Relaxed structures: W2MoO9

In W2MoO9, every Mo atom was replaced by Cr, Te or Re. Each began in the structure of W2MoO9, and the atoms and the lattice relaxed within its symmetry.

W2CrO9 (Cmmm), unstable to distortion according to a learned potential, relaxed in PBE (VASP):
{"group": "Cmmm", "cell": {"a": 5.315, "b": 15.956, "c": 3.792}, "sites": [["Cr", "2a", 0, 0, 0], ["O", "2d", 0, 0, 0.5], ["O", "4e", 0.25, 0.25, 0], ["O", "4j", 0, 0.3377, 0.5], ["O", "8p", 0.2422, 0.0801, 0], ["W", "4i", 0, 0.3368, 0]]}

W2TeO9 (Cmmm), unstable to distortion according to a learned potential, relaxed in PBE (VASP):
{"group": "Cmmm", "cell": {"a": 5.407, "b": 16.215, "c": 3.826}, "sites": [["O", "2d", 0, 0, 0.5], ["O", "4e", 0.25, 0.25, 0], ["O", "4j", 0, 0.3316, 0.5], ["O", "8p", 0.2497, 0.0834, 0], ["Te", "2a", 0, 0, 0], ["W", "4i", 0, 0.3333, 0]]}

W2ReO9 (Cmmm), relaxed in PBE (VASP):
{"group": "Cmmm", "cell": {"a": 5.406, "b": 16.213, "c": 3.82}, "sites": [["O", "2d", 0, 0, 0.5], ["O", "4e", 0.25, 0.25, 0], ["O", "4j", 0, 0.3346, 0.5], ["O", "8p", 0.2476, 0.0822, 0], ["Re", "2a", 0, 0, 0], ["W", "4i", 0, 0.3332, 0]]}

W2CrO9 (Cmmm), held on the lattice of W2MoO9, spin-polarized, relaxed in PBE (VASP):
{"group": "Cmmm", "cell": {"a": 5.416, "b": 16.245, "c": 3.829}, "sites": [["Cr", "2a", 0, 0, 0], ["O", "2d", 0, 0, 0.5], ["O", "4e", 0.25, 0.25, 0], ["O", "4j", 0, 0.337, 0.5], ["O", "8p", 0.2437, 0.0805, 0], ["W", "4i", 0, 0.3365, 0]]}
